Mg4In4Al (Cm)

This crystal was modelled from Mg8Ga (I4/mmm) by replacing 50% of the Mg by In in an ordered pattern, then replacing Ga by Al.

r2SCAN: meta-GGA DFT (VASP), gave the structure
PET-OMAD-S: machine-learned potential, relaxed for itself

Computing times, on virtual CPUs of a shared Intel Xeon server
Method | k-points | One run
r2SCAN (VASP) | 8×8×8 | 5.7 min on 8 CPUs
PET-OMAD-S | n/a | under 1 s on 1 CPU
One run is the wall time to compute the 9-atom cell from scratch, at fixed geometry with those k-points, plus any analysis of its bands, orbitals and charges, which differs between methods.

The density of states is a broadened average over interpolated bands, and can be 20% or more from the value at the Fermi level itself.

Property | r2SCAN | PET-OMAD-S
Formation energy (eV/atom) | −0.045 | −0.043
Volume per atom (Å³) | 22.43 | 22.21
Bulk modulus (GPa) | n/a | 44
Density of states at E_F (states/eV per atom) | 0.40 | n/a

It has no band gap in r2SCAN, and the states at the Fermi level are mainly In p and In s.

At 0 K, PET-OMAD-S finds no imaginary vibration in a supercell of 72 atoms.

The crystal is monoclinic (Cm). Its primitive cell in POSCAR format:
Mg4In4Al
1.0
-4.9483 4.7264 2.1614
4.9483 -4.7264 2.1614
4.9383 4.7207 -2.1614
Mg In Al
4 4 1
Direct
0.3445 0.3357 0.6803
0.3294 0.661 0.9904
0.0014 0.331 0.3324
0.3277 0.0052 0.3329
0.6545 0.6667 0.3212
0.6705 0.3406 0.0111
0.9982 0.6634 0.6616
0.6741 0.99 0.6641
0.9996 0.0063 0.0059